MgCrGaO4 (Imma)

MgCrGaO4 was modelled from MgVGaO4 (Imma) by replacing V by Cr.

How was it computed?
We optimised the atoms and lattice with plane-wave r2SCAN in VASP, keeping the symmetry. For comparison we relaxed it with PBEsol (VASP) and the machine-learned potential MACE-MPA-0.

Computing times, on virtual CPUs of a shared Intel Xeon server
Method | k-points | One run
r2SCAN (VASP) | 8×8×8 | not given
PBEsol (VASP) | 8×8×8 | not given
MACE-MPA-0 | n/a | under 1 s on 1 CPU
PBEsol+DMFT (w2dynamics) | 8×8×8 | 12 min on 8 CPUs
One run is the wall time to compute the 14-atom cell from scratch, at fixed geometry with those k-points, plus any analysis of its bands, orbitals and charges, which differs between methods. DMFT's k-points and times are for primitive cells, which can have fewer atoms, and one run covers its bands and all the iterations of its loop.

Bulk MgCrGaO4 was computed with parallel spins. At its relaxed geometry under PBEsol, one antiparallel start ends about 50 meV per magnetic atom lower, so the moment, gap and stability given are not the ground state's.

Where are the atoms?
The crystal is orthorhombic (Imma). Its primitive cell in extended XYZ format, in Å:
14
Lattice="-2.9083 2.9445 4.145 2.9083 -2.9445 4.145 2.9083 2.9445 -4.145" pbc="T T T"
O 0 3.002 1.984
O 2.908 -0.058 2.161
O 2.908 2.887 -2.161
O 0 0.058 6.306
O 1.369 4.417 0.006
O 1.539 -1.472 4.139
O 1.539 1.472 4.151
O 1.369 1.472 -0.006
Mg 1.454 -1.472 2.072
Mg 1.454 1.472 -2.072
Cr 0 2.944 0
Cr 0 0 0
Ga 2.908 1.472 1.114
Ga 0 1.472 3.031

What does the calculation predict?
Property | Method and value
Band gap (eV) | r2SCAN gives 1.89, PBEsol gives 0.51
Formation energy (eV/atom) | r2SCAN gives −2.542, PBEsol gives −2.266
Spin moment per atom (μB) | r2SCAN gives 0.43, PBEsol gives 0.43
Volume per atom (Å³) | r2SCAN gives 10.14, PBEsol gives 10.09, MACE-MPA-0 gives 10.53

In r2SCAN the valence edge is mainly Cr d and O p; the conduction edge is mainly Cr d and Ga s. Dynamical mean-field theory (PBEsol+DMFT in w2dynamics; U = 5.7 eV and J = 0.7 eV on Cr d; a static U of 8 eV on O p) describes the paramagnet at 600 K. Such results depend on U and J. The paramagnet is an insulator, but the Monte Carlo doesn't settle the size of its gap. It has unscreened d moments of up to 2.9 μB.

What has been measured?
A sample of this composition has been made, with a cell that fits Fd-3m (Jena et al., 2025).

What is known of its stability?
At 0 K, MACE-MPA-0 finds no imaginary vibration at the zone centre.